Relaxed structures: TaIrS4

Sheets with different numbers of (001) layers were taken from layered TaIrS4, stacked as in the bulk. Indices refer to the conventional cell of the ordered crystal (Pmn21). Each sheet stands free in vacuum, and its atoms and in-plane lattice relaxed.

A sheet of TaIrS4 (Pmn21), 1 layer, relaxed in PBE+D3(BJ) (VASP):
12
Lattice="11.2292 0 0 0 3.4597 0 0 0 16.3138" pbc="T T F"
S 10.047 1.73 6.495
S 4.576 1.73 6.582
S 1.698 0 6.856
S 7.283 0 6.934
Ir 5.219 0 8.14
Ta 10.673 0 8.114
Ta 2.883 1.73 8.212
Ir 8.337 1.73 8.187
S 6.272 1.73 9.392
S 0.628 1.73 9.47
S 8.98 0 9.745
S 3.509 0 9.832

A sheet of TaIrS4 (Pmn21), 2 layers, relaxed in PBE+D3(BJ) (VASP):
24
Lattice="11.2302 0 0 0 3.4594 0 0 0 22.0504" pbc="T T F"
S 9.999 1.73 6.462
S 4.535 1.73 6.571
S 1.66 0 6.831
S 7.242 0 6.918
Ir 5.182 0 8.128
Ta 10.632 0 8.079
Ta 2.84 1.73 8.197
Ir 8.302 1.73 8.166
S 0.58 1.73 9.435
S 6.239 1.73 9.371
S 8.953 0 9.716
S 3.466 0 9.808
S 1.226 0 12.265
S 6.676 0 12.34
S 9.575 1.73 12.602
S 3.987 1.73 12.713
Ta 0.598 1.73 13.875
Ir 6.054 1.73 13.902
Ir 2.934 0 13.955
Ta 8.385 0 13.954
S 5.002 0 15.159
S 10.636 0 15.22
S 2.284 1.73 15.512
S 7.774 1.73 15.577
